Relaxed structures: NaAg2

In NaAg2, one Ag atom in 18 was replaced by Cu, Cd or In. All runs used one cell of 27 atoms, in which the atoms and the lattice relaxed.

NaAg2 (P6/mmm), relaxed in PBEsol:
{"group": "P6/mmm", "cell": {"a": 4.849, "c": 2.807}, "sites": [["Ag", "2d", "1/3", "2/3", 0.5], ["Na", "1a", 0, 0, 0]]}

Cu substituting for Ag in NaAg2 (P6/mmm), 1 in 18, relaxed in PBEsol:
{"group": "P-62m", "cell": {"a": 8.362, "c": 8.39}, "sites": [["Ag", "2d", "1/3", "2/3", 0.5], ["Ag", "2e", 0, 0, 0.1815], ["Ag", "3g", 0, 0.6809, 0.5], ["Ag", "4h", "1/3", "2/3", 0.1663], ["Ag", "6i", 0, 0.6667, 0.1668], ["Cu", "1b", 0, 0, 0.5], ["Na", "3f", 0, 0.3286, 0], ["Na", "6i", 0, 0.3367, 0.3344]]}

Cd substituting for Ag in NaAg2 (P6/mmm), 1 in 18, relaxed in PBEsol:
{"group": "P-62m", "cell": {"a": 8.423, "c": 8.438}, "sites": [["Ag", "2d", "1/3", "2/3", 0.5], ["Ag", "2e", 0, 0, 0.1646], ["Ag", "3g", 0, 0.6667, 0.5], ["Ag", "4h", "1/3", "2/3", 0.1662], ["Ag", "6i", 0, 0.6675, 0.1664], ["Cd", "1b", 0, 0, 0.5], ["Na", "3f", 0, 0.3339, 0], ["Na", "6i", 0, 0.3387, 0.3321]]}

In substituting for Ag in NaAg2 (P6/mmm), 1 in 18, relaxed in PBEsol:
{"group": "P-62m", "cell": {"a": 8.439, "c": 8.432}, "sites": [["Ag", "2d", "1/3", "2/3", 0.5], ["Ag", "2e", 0, 0, 0.1634], ["Ag", "3g", 0, 0.6689, 0.5], ["Ag", "4h", "1/3", "2/3", 0.1659], ["Ag", "6i", 0, 0.6677, 0.1659], ["In", "1b", 0, 0, 0.5], ["Na", "3f", 0, 0.3343, 0], ["Na", "6i", 0, 0.3418, 0.3314]]}
